Magnetic moments of GdNi2Ga2Al (P6/mmm)

The starting structure is that of YNi2Al3 (P6/mmm), with Y replaced by Gd, and the Al on one of its sites replaced by Ga.

Method
VASP relaxed the atoms and the lattice in PBE+U, with PBE PAW potentials (Al, Ni_pv, Ga_d, Gd), a 520 eV cutoff, Gaussian smearing of 0.1 eV, U = 6 eV on Gd f and 4×4×7 k-points along the computed cell's own vectors. The spins are collinear and spin–orbit coupling is left out, so no moment has an orbital part. An atom's moment is the part within a sphere round it, so the atoms' moments needn't add up to the cell's. In a test, a search of spin orders like the one below ended with antiparallel spins for three in four known antiferromagnets, and with parallel ones for seven in eight ferromagnets.

Computing times, on virtual CPUs of a shared server
Method | k-points | Work | Runs | Total CPU time
PBE+U (VASP) | 4×4×7 | 1 cell of 18 atoms, relaxed | 6 | 14 h
A total includes any relaxation, mostly from another method's geometry, and further runs for band edges, spin states, other properties or references, whose cells and meshes can differ.

The PBE+U formation energy is against the pure elements, each relaxed by the same method, and has no fitted corrections. In a test on known compounds, such values lay typically 0.05 eV per atom from measured enthalpies, and over 0.18 in one case of ten. It doesn't show whether the crystal is stable against other compounds.

Structure
The crystal is hexagonal (P6/mmm). Its 18-atom cell in extended XYZ format, in Å:
18
Lattice="9.0506 0 0 -4.5253 7.8381 0 0 0 4.074" pbc="T T T"
Al -2.263 3.919 0
Al 2.263 3.919 0
Al 4.525 0 0
Ni 6.558 1.439 0
Ni 4.525 4.96 0
Ni -2.033 6.399 0
Ni 2.033 6.399 0
Ni 2.493 1.439 0
Ni 0 2.878 0
Ga -1.334 2.31 2.037
Ga 6.383 0 2.037
Ga 3.191 5.528 2.037
Ga 2.668 0 2.037
Ga -3.191 5.528 2.037
Ga 1.334 2.31 2.037
Gd 0 5.225 2.037
Gd 4.525 2.613 2.037
Gd 0 0 0

Spin moments in μB, in the same order of atoms:
PBE+U: 0.00 0.00 0.00 −0.01 −0.01 0.00 0.00 −0.01 0.00 0.00 0.00 0.00 0.00 0.00 0.00 6.93 −6.92 6.94

Results
Net spin moment of the 18-atom cell: PBE+U gives 7.28 μB
Formation energy: PBE+U gives −0.577 eV/atom
Volume: PBE+U gives 16.06 Å³ per atom

In PBE+U the state given has antiparallel spins that don't cancel, and no gap or one of under 0.1 eV. Its spins started with sizes of 7 μB on Gd. The crystal was first relaxed from a start with the spin of Gd opposed to those of the 3d metals, and two other patterns of signs were then tried at that geometry. The lower lay 4 meV per atom of Gd below the first state, so it was relaxed in its turn and is the one given. The first had parallel spins, with a net moment of 21.61 μB for this cell. So small a difference leaves the true order open. The relaxation kept the symmetry of the atoms and their starting spins. Any distortions of under 0.02 Å were then averaged out.